Relaxed structures from a DFT study of Hf on Si's site in Si3N4 (P31c)

They can include metastable forms and reference structures, such as a clean host or a free molecule. Learned potentials proposed many of the starting structures, and made any amorphous part.

A periodic cell (HfN48Si35), relaxed in r2SCAN:
84
Lattice="3.8763 -6.7139 5.6197 -7.7525 0 5.6197 -3.8763 -6.7139 -5.6197" pbc="T T T"
N -3.86 -6.75 -3.964
N -2.655 -8.893 -2.576
N -6.338 -6.697 -2.573
N -2.584 -4.605 -2.589
N -5.044 -9.339 -1.299
N -1.019 -6.365 -1.268
N -1.153 -2.632 -1.273
Si -3.599 -8.393 -1.181
N -3.885 -6.682 -1.188
N -8.794 -6.373 -1.249
Si -2.553 -5.577 -1.153
N -5.63 -4.395 -1.187
Si -5.519 -6.122 -1.146
Hf -1.277 -10.076 -0.068
Si -6.176 -9.592 -0.006
Si -7.975 -7.251 0.011
Si -0.175 -7.169 0.003
Si -5.233 -3.254 0.034
Si -2.309 -2.888 0.003
N -2.759 -8.752 0.244
N -6.333 -6.733 0.237
N -2.676 -4.572 0.229
N -5.577 -9.024 1.539
N -8.78 -7.021 1.548
N -1.05 -7.026 1.512
N -1.69 -2.317 1.533
N -5.024 -4.065 1.551
Si 0.318 -11.766 1.709
Si -10.297 -7.863 1.655
Si -2.594 -7.81 1.652
Si -5.516 -7.289 1.661
N -3.902 -6.683 1.679
Si -3.572 -4.997 1.656
Si -1.631 -0.581 1.653
N -1.146 -10.921 1.754
N -0.037 -4.517 2.433
N -3.879 -11.186 2.501
N -7.732 -4.473 2.483
Si 1.533 -3.877 2.699
Si -4.1 -12.867 2.827
Si -5.227 -10.156 2.807
Si -7.967 -6.154 2.819
Si -0.239 -6.208 2.804
Si -6.171 -3.812 2.805
Si -1.361 -3.458 2.796
Si -9.077 -3.438 2.805
Si -2.326 -10.537 2.899
N -6.518 -11.306 3.027
N -2.653 -8.832 3.042
N 1.345 -6.876 3.017
N -2.642 -4.598 3.039
N -6.539 -2.132 3.035
N -6.33 -6.69 3.051
N 2.176 -4.617 4.081
N -4.977 -9.369 4.344
N -5.543 -4.381 4.318
Si -6.476 -12.305 4.445
N -1.03 -6.399 4.352
Si 2.22 -6.279 4.376
Si -3.542 -8.404 4.463
N -3.873 -6.708 4.474
Si -5.492 -6.106 4.459
Si -2.559 -5.583 4.461
Si -7.428 -1.726 4.464
N -7.567 -8.769 5.19
N -0.004 -8.947 5.316
N -3.867 -2.215 5.287
Si -6.13 -9.575 5.602
Si -0.227 -7.261 5.632
Si -5.206 -3.257 5.583
N -6.697 -11.241 5.81
N 1.427 -6.746 5.836
N -2.661 -4.566 5.84
N -6.496 -2.127 5.844
N -2.621 -8.796 5.858
N -6.304 -6.607 5.886
N -5.51 -9.039 7.127
N -5.028 -4.077 7.091
Si -5.505 -7.301 7.249
N -1.027 -7.006 7.169
Si -2.56 -7.816 7.282
N -3.882 -6.7 7.289
Si -3.572 -4.998 7.258
N -3.877 -6.757 10.074

A periodic cell (HfN48Si35, charge +2), relaxed in r2SCAN:
84
Lattice="3.8763 -6.7139 5.6197 -7.7525 0 5.6197 -3.8763 -6.7139 -5.6197" pbc="T T T"
N -3.863 -6.671 -4.012
N -2.656 -8.834 -2.652
N -6.337 -6.683 -2.575
N -2.678 -4.522 -2.616
N -1.781 -11.227 -1.4
Si -3.501 -8.313 -1.253
N -1.175 -6.453 -1.336
N -8.776 -6.341 -1.268
N -1.148 -2.601 -1.258
N -4.856 -9.443 -1.204
N -3.92 -6.666 -1.199
Si -2.632 -5.521 -1.213
N -5.592 -4.39 -1.165
Si -5.538 -6.124 -1.141
Si -0.865 -7.553 -0.061
Si -6.161 -9.596 -0.008
Si -7.979 -7.257 -0.011
Si -2.281 -2.882 0.014
N -2.415 -8.613 0.122
Si -5.197 -3.242 0.074
N -6.336 -6.754 0.218
N -2.689 -4.554 0.211
Hf -2.744 -10.809 0.295
N -5.47 -9.03 1.502
N -8.779 -7.003 1.507
N -1.111 -6.972 1.544
N -1.671 -2.267 1.543
Si 0.282 -11.662 1.606
N -1.255 -10.884 1.629
Si -10.304 -7.804 1.594
Si -5.516 -7.283 1.635
N -5.026 -4.077 1.578
Si -2.599 -7.779 1.723
N -3.905 -6.684 1.661
Si -3.558 -4.986 1.654
Si -1.611 -0.532 1.655
N -3.821 -11.175 2.378
N 0.019 -4.481 2.388
N -7.749 -4.517 2.574
Si -0.201 -6.162 2.748
Si 1.58 -3.813 2.722
Si -4.1 -12.888 2.82
Si -5.212 -10.148 2.802
Si -7.99 -6.202 2.827
Si -6.182 -3.849 2.843
Si -9.072 -3.457 2.844
Si -1.299 -3.444 2.779
N -6.487 -11.293 3.001
Si -2.245 -10.511 2.965
N -2.633 -8.838 3.049
N 1.392 -6.813 2.973
N -6.35 -6.738 3.014
N -2.607 -4.561 3.025
N -6.52 -2.15 3.034
N -4.905 -9.424 4.338
N -0.97 -6.326 4.339
Si 2.264 -6.221 4.333
Si -6.456 -12.256 4.445
N -3.843 -6.707 4.434
Si -5.506 -6.202 4.415
Si -2.544 -5.566 4.434
N -5.571 -4.458 4.373
Si -7.413 -1.71 4.445
Si -3.518 -8.402 4.478
N 0.03 -8.921 5.332
N -3.845 -2.234 5.268
N -7.112 -8.255 5.352
Si -6.035 -9.579 5.64
Si -0.24 -7.25 5.617
Si -5.203 -3.28 5.59
N -6.278 -7.053 5.737
N -6.637 -11.179 5.782
N -2.582 -8.785 5.85
N -2.616 -4.572 5.837
N -6.468 -2.103 5.812
N 1.393 -6.569 5.852
N -5.003 -4.093 7.115
N -5.398 -9.09 7.165
N -1.028 -6.987 7.155
Si -3.544 -5.013 7.241
Si -2.551 -7.828 7.284
Si -5.469 -7.382 7.252
N -3.873 -6.705 7.263
N -3.857 -6.721 10.051

A periodic cell (HfN48Si35, charge -2), relaxed in r2SCAN:
84
Lattice="3.8763 -6.7139 5.6197 -7.7525 0 5.6197 -3.8763 -6.7139 -5.6197" pbc="T T T"
N -3.786 -6.86 -4.008
Si -3.502 -5.177 -3.918
N -2.655 -8.893 -2.615
N -6.367 -6.744 -2.559
N -2.555 -4.612 -2.604
N -5.058 -9.307 -1.325
Si -3.615 -8.332 -1.265
N -3.91 -6.617 -1.275
N -8.778 -6.356 -1.261
N -1.01 -6.372 -1.269
N -5.625 -4.309 -1.261
N -1.154 -2.624 -1.268
Si -5.528 -6.028 -1.207
Si -2.549 -5.57 -1.159
Si -6.151 -9.571 -0.004
Si -7.936 -7.231 -0.012
Si -0.212 -7.196 0.037
Si -5.264 -3.246 0.012
Si -2.323 -2.867 0.012
N -2.794 -8.63 0.115
Hf -1.367 -10.079 0.228
N -6.305 -6.688 0.211
N -2.662 -4.562 0.221
N -5.581 -8.999 1.545
N -8.742 -7.035 1.536
N -1.056 -6.997 1.538
N -5.017 -4.075 1.536
N -1.702 -2.3 1.532
Si -10.24 -7.922 1.625
Si -5.467 -7.258 1.639
Si -3.557 -5.044 1.64
Si -2.509 -8.022 1.673
N -3.857 -6.714 1.679
Si -1.606 -0.53 1.654
N -1.192 -11.42 1.768
N -0.035 -4.498 2.444
N -3.851 -11.126 2.488
N -7.719 -4.469 2.489
Si -2.223 -10.346 2.705
Si -4.071 -12.802 2.813
Si -5.195 -10.121 2.826
Si -7.953 -6.159 2.819
Si -0.248 -6.186 2.809
Si 1.541 -3.868 2.773
Si -6.154 -3.804 2.798
Si -9.067 -3.434 2.81
Si -1.37 -3.444 2.785
N -6.499 -11.287 3.034
N 1.36 -6.824 3.022
N -6.314 -6.681 3.044
N -2.648 -4.593 3.035
N -6.529 -2.123 3.047
N -2.772 -8.73 3.206
N 2.116 -4.563 4.193
N -5.538 -4.373 4.319
Si -6.46 -12.291 4.45
N -5.041 -9.347 4.391
N -1.029 -6.378 4.367
Si 2.218 -6.222 4.4
Si -5.513 -6.094 4.47
Si -2.567 -5.573 4.46
Si -7.425 -1.716 4.468
Si -3.627 -8.366 4.573
N -3.905 -6.658 4.556
N -0.026 -8.935 5.324
N -7.627 -8.815 5.309
N -3.848 -2.207 5.292
Si -6.174 -9.592 5.646
Si -0.228 -7.25 5.639
Si -5.178 -3.266 5.589
N -6.637 -11.273 5.843
N 1.43 -6.785 5.819
N -2.659 -4.543 5.84
N -6.467 -2.151 5.812
N -2.652 -8.792 5.921
N -6.327 -6.617 5.885
N -5.506 -9.025 7.15
N -5.026 -4.074 7.123
N -1.03 -6.968 7.171
Si -2.55 -7.792 7.311
Si -5.51 -7.282 7.259
N -3.879 -6.681 7.313
Si -3.556 -4.978 7.269
N -3.873 -6.739 10.071

A periodic cell (HfN48Si35, charge -4), relaxed in r2SCAN:
84
Lattice="3.8763 -6.7139 5.6197 -7.7525 0 5.6197 -3.8763 -6.7139 -5.6197" pbc="T T T"
N -3.942 -6.706 -3.976
N -2.795 -8.807 -2.636
N -6.436 -6.688 -2.566
N -2.612 -4.637 -2.575
N -5.112 -9.342 -1.258
N -1.182 -2.682 -1.251
Si -3.625 -8.415 -1.168
N -3.946 -6.691 -1.17
N -8.827 -6.377 -1.199
N -1.045 -6.374 -1.232
Si -5.591 -6.141 -1.176
N -5.627 -4.404 -1.214
Si -2.603 -5.598 -1.143
Hf -1.264 -10.272 -0.432
Si -6.252 -9.629 0.03
Si -8.029 -7.243 0.011
Si -0.194 -7.227 0.034
Si -5.282 -3.289 0.029
Si -2.351 -2.875 0.022
N -2.715 -8.771 0.194
N -2.712 -4.585 0.247
N -6.364 -6.741 0.254
N -5.6 -9.042 1.56
Si -2.567 -7.856 1.605
Si -10.385 -7.826 1.615
N -8.821 -7.035 1.571
N -1.04 -7.024 1.554
N -5.065 -4.098 1.552
N -1.767 -2.334 1.577
Si 0.304 -11.729 1.651
N -1.047 -10.757 1.667
Si -5.534 -7.305 1.665
N -3.908 -6.72 1.678
Si -3.598 -5.027 1.671
Si -1.72 -0.581 1.69
N -3.685 -11.129 2.402
N -0.135 -4.494 2.437
N -7.775 -4.494 2.487
Si -4.309 -12.731 2.81
N -5.924 -11.702 2.763
Si -2.187 -10.49 2.83
Si -5.078 -10.202 2.754
Si -8.015 -6.178 2.839
Si -0.248 -6.16 2.849
Si -6.216 -3.827 2.809
Si -9.124 -3.451 2.818
Si -1.427 -3.462 2.836
Si 1.465 -3.863 2.864
N -2.629 -8.805 3.05
N -6.59 -2.16 3.022
N -6.355 -6.692 3.057
N 1.388 -6.677 3.078
N -2.713 -4.612 3.077
N -7.957 -11.181 3.595
Si -6.624 -12.208 4.342
N -4.975 -9.405 4.326
N -5.593 -4.389 4.318
Si -3.561 -8.417 4.449
N -1.073 -6.399 4.388
N -3.912 -6.726 4.482
Si -5.529 -6.115 4.491
Si -2.615 -5.575 4.538
Si -7.473 -1.724 4.461
Si 2.262 -6.031 4.564
N -7.563 -8.782 5.207
N -0.065 -9.006 5.271
N -3.926 -2.223 5.345
Si -6.148 -9.58 5.62
Si -0.256 -7.317 5.638
Si -5.276 -3.282 5.631
N 1.378 -6.929 5.843
N -6.543 -2.122 5.829
N -6.551 -11.258 5.86
N -2.673 -8.832 5.861
N -6.332 -6.615 5.909
N -2.799 -4.559 5.889
N -5.215 -4.119 7.08
N -5.552 -9.006 7.174
N -1.038 -7.106 7.158
Si -2.606 -7.81 7.28
Si -5.519 -7.242 7.32
N -3.901 -6.689 7.308
Si -3.69 -4.915 7.564
N -3.896 -6.812 10.111

A periodic cell (HfN48Si35, charge -3, atomic moments summing to 0.6 μB), relaxed in r2SCAN:
84
Lattice="3.8763 -6.7139 5.6197 -7.7525 0 5.6197 -3.8763 -6.7139 -5.6197" pbc="T T T"
Si -5.447 -6.983 -3.97
N -3.693 -6.823 -3.986
N -2.612 -8.892 -2.572
N -2.599 -4.577 -2.585
N -6.417 -6.841 -2.48
N -1.716 -11.294 -1.418
N -5.006 -9.32 -1.282
N -1.025 -6.346 -1.265
N -5.601 -4.346 -1.288
N -1.148 -2.613 -1.264
Si -3.554 -8.354 -1.195
N -3.896 -6.641 -1.216
N -8.797 -6.388 -1.247
Si -5.535 -6.072 -1.197
Si -2.566 -5.538 -1.15
Si -6.131 -9.574 0.007
Si -7.931 -7.243 -0.006
Si -0.215 -7.194 0.019
Si -5.269 -3.258 -0.022
Si -2.305 -2.794 0.048
N -2.725 -8.653 0.21
N -6.31 -6.681 0.239
N -2.658 -4.52 0.235
Hf -1.259 -10.133 0.296
N -1.062 -6.971 1.532
N -5.044 -4.057 1.526
N -1.668 -2.222 1.549
N -5.567 -8.993 1.557
N -8.697 -7.064 1.554
Si -3.561 -4.968 1.645
N -1.388 -11.843 1.701
Si 0.314 -11.797 1.693
Si -10.213 -7.917 1.654
Si -2.58 -7.848 1.685
Si -5.486 -7.249 1.657
N -3.884 -6.643 1.685
N -3.859 -11.167 2.508
N -7.743 -4.459 2.498
N -0.02 -4.472 2.459
Si -2.178 -10.446 2.651
Si -4.079 -12.847 2.837
Si -5.172 -10.131 2.839
Si -7.96 -6.151 2.827
Si -0.239 -6.159 2.803
Si 1.568 -3.867 2.803
Si -6.174 -3.799 2.796
Si -9.099 -3.416 2.818
Si -1.349 -3.379 2.779
N -6.49 -11.296 3.028
N 1.356 -6.813 2.992
N -2.64 -4.546 3.039
N -6.535 -2.12 3.039
N -2.814 -8.748 3.104
N -6.316 -6.66 3.054
N -5.534 -4.362 4.315
Si -6.463 -12.301 4.447
N -5.035 -9.347 4.395
N -1.036 -6.378 4.351
Si 2.218 -6.237 4.38
Si -3.614 -8.372 4.509
N -3.894 -6.651 4.532
Si -5.505 -6.083 4.472
Si -2.56 -5.554 4.452
Si -7.42 -1.714 4.479
N -7.616 -8.781 5.233
N -0.04 -8.953 5.311
N -3.83 -2.217 5.296
Si -6.195 -9.582 5.648
Si -0.238 -7.272 5.621
Si -5.167 -3.264 5.597
N 1.416 -6.873 5.74
N -6.624 -11.271 5.815
N -2.648 -4.545 5.845
N -6.45 -2.148 5.824
N -2.65 -8.79 5.875
N -6.329 -6.599 5.879
N -5.492 -9.014 7.139
N -5.015 -4.075 7.128
Si -5.51 -7.28 7.241
N -1.035 -6.984 7.161
Si -2.555 -7.804 7.286
N -3.878 -6.684 7.295
Si -3.548 -4.983 7.272
N -3.873 -6.746 10.061

A periodic cell (HfN48Si35, charge -1, atomic moments summing to 0.5 μB), relaxed in r2SCAN:
84
Lattice="3.8763 -6.7139 5.6197 -7.7525 0 5.6197 -3.8763 -6.7139 -5.6197" pbc="T T T"
N -3.876 -6.75 -3.973
N -2.693 -8.88 -2.622
N -6.34 -6.706 -2.561
N -2.565 -4.646 -2.607
N -5.04 -9.35 -1.3
N -1.014 -6.378 -1.261
N -1.154 -2.647 -1.272
Si -3.572 -8.422 -1.171
N -3.882 -6.701 -1.182
N -8.787 -6.365 -1.248
Si -2.552 -5.593 -1.163
Si -5.514 -6.128 -1.14
N -5.664 -4.404 -1.145
Hf -1.208 -10.232 -0.066
Si -6.171 -9.594 -0.007
Si -7.97 -7.247 0.008
Si -0.18 -7.209 0.008
Si -5.244 -3.255 0.047
Si -2.317 -2.892 -0.003
N -2.734 -8.805 0.24
N -6.327 -6.742 0.245
N -2.684 -4.578 0.22
N -5.584 -9.026 1.543
N -8.779 -7.026 1.543
N -1.042 -7.041 1.521
N -1.707 -2.314 1.529
Si -10.312 -7.848 1.634
Si -2.58 -7.846 1.629
N -5.02 -4.069 1.558
Si 0.282 -11.765 1.686
Si -5.509 -7.293 1.668
N -3.89 -6.7 1.672
Si -3.57 -5.011 1.651
Si -1.644 -0.575 1.652
N -1.089 -10.827 1.885
N -0.063 -4.52 2.389
N -3.866 -11.178 2.516
N -7.732 -4.481 2.477
Si 1.5 -3.846 2.626
Si -4.094 -12.859 2.83
Si -5.22 -10.154 2.813
Si -7.973 -6.161 2.823
Si -0.224 -6.213 2.809
Si -6.176 -3.817 2.799
Si -9.086 -3.453 2.803
Si -1.368 -3.458 2.79
Si -2.317 -10.511 2.935
N -6.512 -11.303 3.024
N -2.654 -4.594 3.038
N -6.542 -2.137 3.027
N -2.668 -8.816 3.057
N 1.359 -6.863 3.066
N -6.328 -6.69 3.055
N 2.162 -4.576 3.956
N -4.97 -9.359 4.346
N -5.552 -4.381 4.311
N -1.036 -6.396 4.352
Si 2.253 -6.17 4.45
Si -7.439 -1.719 4.449
Si -6.473 -12.3 4.452
Si -3.547 -8.387 4.468
N -3.881 -6.694 4.481
Si -5.504 -6.107 4.475
Si -2.561 -5.578 4.458
N -7.559 -8.79 5.187
N -0.015 -8.952 5.315
N -3.857 -2.208 5.263
Si -6.121 -9.563 5.611
Si -0.236 -7.262 5.631
Si -5.2 -3.241 5.552
N -6.653 -11.23 5.818
N -2.659 -4.564 5.84
N -6.492 -2.115 5.821
N -2.625 -8.786 5.863
N 1.398 -6.74 5.853
N -6.312 -6.613 5.901
N -5.031 -4.06 7.047
N -5.504 -9.032 7.143
N -1.033 -7 7.175
Si -2.569 -7.804 7.286
Si -5.516 -7.292 7.287
N -3.889 -6.688 7.291
Si -3.583 -4.984 7.259
N -3.864 -6.756 10.057

A periodic cell (HfN48Si35, charge +1, atomic moments summing to 0.7 μB), relaxed in r2SCAN:
84
Lattice="3.8763 -6.7139 5.6197 -7.7525 0 5.6197 -3.8763 -6.7139 -5.6197" pbc="T T T"
N -3.862 -6.671 -4.017
N -2.645 -8.832 -2.653
N -6.341 -6.688 -2.583
N -2.684 -4.531 -2.62
N -1.688 -11.239 -1.448
N -1.167 -6.44 -1.33
N -8.778 -6.346 -1.269
N -1.143 -2.617 -1.255
N -4.87 -9.437 -1.193
Si -3.472 -8.355 -1.228
N -3.918 -6.688 -1.202
Si -5.532 -6.127 -1.154
Si -2.64 -5.533 -1.218
N -5.594 -4.389 -1.185
Si -6.161 -9.591 0.004
Si -0.88 -7.551 -0.05
Si -7.977 -7.253 -0.013
Si -2.281 -2.888 0.016
N -2.397 -8.57 0.144
Si -5.202 -3.252 0.059
Hf -2.847 -10.873 0.23
N -6.336 -6.742 0.215
N -2.695 -4.56 0.208
N -5.527 -9.016 1.528
N -8.775 -7.004 1.509
N -1.67 -2.272 1.544
Si 0.248 -11.648 1.6
N -1.266 -10.879 1.608
Si -10.305 -7.804 1.596
Si -5.524 -7.277 1.637
N -1.108 -6.952 1.558
N -5.027 -4.079 1.571
Si -1.61 -0.529 1.645
Si -2.596 -7.781 1.724
N -3.912 -6.684 1.671
Si -3.558 -4.991 1.654
N -3.843 -11.163 2.415
N 0.032 -4.473 2.411
N -7.753 -4.515 2.563
Si 1.608 -3.812 2.747
Si -4.099 -12.87 2.819
Si -5.218 -10.139 2.812
Si -7.993 -6.199 2.831
Si -0.189 -6.155 2.755
Si -6.185 -3.852 2.835
Si -9.083 -3.465 2.843
Si -1.292 -3.44 2.79
Si -2.251 -10.507 2.925
N -6.489 -11.296 3.004
N 1.394 -6.826 2.978
N -6.35 -6.721 3.017
N -2.604 -4.56 3.025
N -6.516 -2.154 3.031
N -2.637 -8.83 3.058
N -4.917 -9.406 4.348
Si 2.287 -6.207 4.324
Si -6.459 -12.257 4.447
N -3.84 -6.701 4.441
N -0.962 -6.317 4.351
Si -5.503 -6.197 4.418
Si -2.54 -5.563 4.438
N -5.57 -4.453 4.365
Si -7.409 -1.718 4.446
Si -3.521 -8.4 4.479
N 0.028 -8.93 5.329
N -3.847 -2.229 5.261
N -7.115 -8.239 5.363
Si -6.047 -9.574 5.645
Si -0.226 -7.258 5.617
Si -5.199 -3.277 5.586
N -6.268 -7.047 5.741
N -6.632 -11.18 5.786
N 1.406 -6.597 5.832
N -2.618 -4.569 5.839
N -6.466 -2.106 5.813
N -2.582 -8.788 5.852
N -5.005 -4.098 7.095
N -5.404 -9.091 7.171
N -1.02 -6.989 7.153
Si -3.548 -5.009 7.244
Si -2.544 -7.828 7.284
Si -5.467 -7.382 7.258
N -3.868 -6.707 7.266
N -3.841 -6.738 10.051

A periodic cell (HfN48Si35), relaxed in r2SCAN:
84
Lattice="3.8763 -6.7139 5.6197 -7.7525 0 5.6197 -3.8763 -6.7139 -5.6197" pbc="T T T"
N -3.879 -6.723 -3.964
N -2.639 -8.851 -2.625
N -6.319 -6.692 -2.587
N -2.626 -4.614 -2.584
N -1.608 -11.141 -1.313
N -5.071 -9.306 -1.314
N -8.797 -6.421 -1.288
N -1.03 -6.393 -1.261
N -1.166 -2.616 -1.273
Si -3.563 -8.457 -1.23
N -5.52 -4.46 -1.225
N -3.857 -6.755 -1.136
Si -5.495 -6.18 -1.138
Si -2.568 -5.593 -1.146
Si -1.322 -10.034 -0.02
Si -6.17 -9.596 -0.007
Si -8.012 -7.276 -0.009
Si -0.147 -7.243 -0.028
Si -5.241 -3.246 -0.006
Si -2.324 -2.88 -0.013
N -2.672 -9.005 0.091
N -6.389 -6.748 0.206
N -2.699 -4.559 0.221
N -5.514 -9.007 1.53
N -8.801 -7.001 1.524
N -0.844 -6.913 1.496
N -1.701 -2.312 1.519
N -1.155 -10.818 1.551
Si -10.314 -7.838 1.627
Si -5.609 -7.257 1.648
N -5.039 -3.951 1.561
Si -1.633 -0.58 1.641
Si 0.317 -11.737 1.652
Hf -2.615 -7.815 1.678
N -4.106 -6.511 1.654
Si -3.626 -4.906 1.655
N -3.875 -11.208 2.52
N -7.755 -4.464 2.505
N 0.03 -4.438 2.526
Si -4.093 -12.891 2.816
Si -5.217 -10.155 2.823
Si -8.01 -6.147 2.818
Si -0.143 -6.122 2.816
Si -6.193 -3.791 2.819
Si 1.613 -3.82 2.805
Si -9.111 -3.438 2.819
Si -1.352 -3.438 2.794
Si -2.285 -10.623 2.873
N -6.503 -11.306 3.025
N 1.472 -6.687 3.029
N -2.626 -4.595 3.018
N -6.399 -6.724 3.059
N -6.548 -2.119 3.063
N -2.612 -8.996 3.257
N -1.001 -6.389 4.326
N -5.549 -4.409 4.324
Si -6.438 -12.302 4.45
N -5.058 -9.341 4.362
N -3.842 -6.739 4.42
Si -5.478 -6.145 4.415
Si -2.539 -5.59 4.439
Si -3.582 -8.458 4.541
Si 2.279 -6.143 4.451
Si -7.445 -1.705 4.469
N -7.75 -8.949 5.318
N -0.011 -8.932 5.274
N -3.88 -2.248 5.324
Si -6.191 -9.608 5.636
Si -0.21 -7.251 5.609
Si -5.226 -3.29 5.613
N -6.551 -11.297 5.843
N -6.25 -6.756 5.806
N 1.432 -6.725 5.834
N -2.645 -4.578 5.83
N -6.505 -2.129 5.837
N -2.656 -8.839 5.909
N -5.02 -4.106 7.137
N -5.568 -9.029 7.163
N -1.009 -7.027 7.151
Si -2.541 -7.834 7.298
Si -5.477 -7.294 7.258
N -3.849 -6.71 7.269
Si -3.545 -5.012 7.254
N -3.859 -6.723 10.096

A periodic cell (HfN48Si35, charge +2), relaxed in r2SCAN:
84
Lattice="3.8763 -6.7139 5.6197 -7.7525 0 5.6197 -3.8763 -6.7139 -5.6197" pbc="T T T"
N -3.89 -6.765 -4.008
N -6.376 -6.695 -2.63
N -2.572 -4.603 -2.625
N -2.595 -8.769 -2.424
N -3.945 -6.588 -1.382
N -5.05 -9.328 -1.263
N -8.811 -6.379 -1.281
N -0.992 -6.377 -1.302
N -1.153 -2.618 -1.276
N -1.632 -11.157 -1.239
Si -5.57 -6.147 -1.197
Si -2.545 -5.598 -1.211
N -5.63 -4.456 -1.23
Si -3.658 -8.254 -1.11
Si -0.8 -10.381 -0.005
Si -6.229 -9.602 -0.013
Si -8.038 -7.297 -0.033
Si -0.155 -7.198 -0.041
Si -5.268 -3.298 -0.013
Si -2.315 -2.893 -0.026
N -6.4 -6.805 0.15
N -2.647 -4.586 0.163
N -3.165 -7.91 0.558
N -4.005 -6.775 1.272
N -5.664 -9.069 1.543
N -8.801 -6.999 1.516
N -0.672 -6.861 1.51
Si -3.595 -4.983 1.506
N -5.027 -4.088 1.537
N -1.728 -2.347 1.537
N -1.168 -10.866 1.599
Si -5.625 -7.361 1.564
Si -1.656 -0.611 1.637
Si 0.29 -11.802 1.745
Si -10.305 -7.854 1.703
Hf -2.374 -7.403 2.354
N -3.926 -11.213 2.455
N -7.72 -4.456 2.478
N 0.091 -4.372 2.587
Si -4.135 -12.89 2.779
Si -2.35 -10.647 2.846
Si -5.26 -10.178 2.8
Si -7.962 -6.137 2.777
Si -0.005 -6.045 2.802
Si -6.154 -3.821 2.828
Si -9.066 -3.433 2.811
Si -1.333 -3.449 2.804
N -2.583 -4.758 2.926
Si 1.65 -3.731 2.906
N -6.537 -11.326 3.023
N -6.306 -6.683 2.963
N 1.548 -6.67 3.019
N -6.502 -2.138 3.09
N -2.657 -9.063 3.28
N -1.004 -6.46 4.25
N -3.779 -6.805 4.269
N -5.528 -4.44 4.344
Si -6.464 -12.319 4.421
N -5.091 -9.388 4.361
Si -5.443 -6.167 4.362
Si 2.294 -6.194 4.464
Si -2.519 -5.59 4.47
Si -7.422 -1.733 4.502
Si -3.606 -8.567 4.581
N -0.03 -8.989 5.277
N -7.805 -8.903 5.324
N -3.93 -2.267 5.274
Si -6.198 -9.507 5.644
Si -0.217 -7.309 5.597
Si -5.252 -3.311 5.646
N -6.193 -6.839 5.73
N -6.83 -11.205 5.778
N 1.421 -6.783 5.811
N -2.687 -4.592 5.815
N -2.674 -8.893 5.947
N -6.532 -2.165 5.913
N -1.034 -7.039 7.117
N -5.55 -9.029 7.161
Si -5.457 -7.298 7.234
N -3.838 -6.724 7.215
N -5.022 -4.075 7.198
Si -2.543 -7.857 7.311
Si -3.573 -5.021 7.259
N -3.846 -6.751 10.09

A periodic cell (HfN48Si35, charge -2), relaxed in r2SCAN:
84
Lattice="3.8763 -6.7139 5.6197 -7.7525 0 5.6197 -3.8763 -6.7139 -5.6197" pbc="T T T"
N -3.875 -6.756 -3.965
N -2.634 -8.872 -2.615
N -6.331 -6.708 -2.589
N -2.619 -4.643 -2.588
N -1.6 -11.143 -1.328
N -5.087 -9.313 -1.338
N -8.785 -6.385 -1.29
N -1.037 -6.418 -1.254
N -1.162 -2.61 -1.274
Si -3.56 -8.498 -1.207
N -3.845 -6.802 -1.159
N -5.437 -4.561 -1.202
Si -5.486 -6.247 -1.118
Si -2.576 -5.616 -1.137
Si -6.232 -9.591 -0.063
Si -1.339 -10.059 -0.002
Si -8.017 -7.272 -0.021
Si -0.21 -7.255 0.038
Si -2.328 -2.871 -0.017
N -2.713 -9.073 0.131
N -6.398 -6.776 0.219
N -2.674 -4.547 0.2
N -1.14 -10.907 1.521
N -5.645 -9.019 1.454
N -8.804 -7.025 1.526
N -0.96 -6.947 1.541
N -5.06 -3.905 1.484
N -1.685 -2.311 1.506
Si 0.334 -11.782 1.643
Si -10.315 -7.866 1.629
N -4.1 -6.494 1.571
Si -3.657 -4.892 1.601
Si -1.639 -0.583 1.64
Si -5.573 -7.294 1.672
Hf -2.771 -8 1.85
N -3.794 -11.133 2.55
N -7.764 -4.476 2.501
N 0.02 -4.45 2.505
Si -4.091 -12.824 2.809
Si -5.096 -9.971 2.828
Si -8.004 -6.167 2.826
Si -0.189 -6.141 2.805
Si -6.189 -3.778 2.76
Si 1.607 -3.837 2.793
Si -9.115 -3.448 2.83
Si -1.364 -3.446 2.772
Si -2.157 -10.661 2.92
N -6.428 -11.265 2.989
N 1.45 -6.677 3.027
N -2.654 -4.573 2.987
N -6.562 -2.105 3.031
N -6.401 -6.745 3.065
N -2.09 -9.07 3.496
Si -3.608 -8.478 4.298
N -1.005 -6.342 4.34
N -5.584 -4.407 4.298
Si -6.422 -12.257 4.411
N -3.859 -6.699 4.416
Si -5.495 -6.15 4.421
Si 2.279 -6.142 4.441
Si -2.571 -5.577 4.411
Si -7.442 -1.69 4.445
N -5.081 -9.402 4.472
N -3.932 -2.238 5.231
N 0.012 -8.891 5.296
N -7.777 -8.962 5.372
Si -1.427 -9.867 5.454
Si -0.217 -7.22 5.613
Si -5.246 -3.293 5.581
Si -6.212 -9.625 5.692
N -6.299 -6.74 5.826
N 1.438 -6.705 5.835
N -2.684 -4.56 5.789
N -6.525 -2.136 5.827
N -6.556 -11.319 5.85
N -2.722 -8.78 5.856
N -1.026 -6.972 7.146
N -5.017 -4.084 7.124
N -5.604 -9.022 7.21
Si -2.569 -7.816 7.243
Si -5.487 -7.281 7.257
N -3.868 -6.673 7.277
Si -3.515 -4.976 7.254
N -3.849 -6.704 10.077
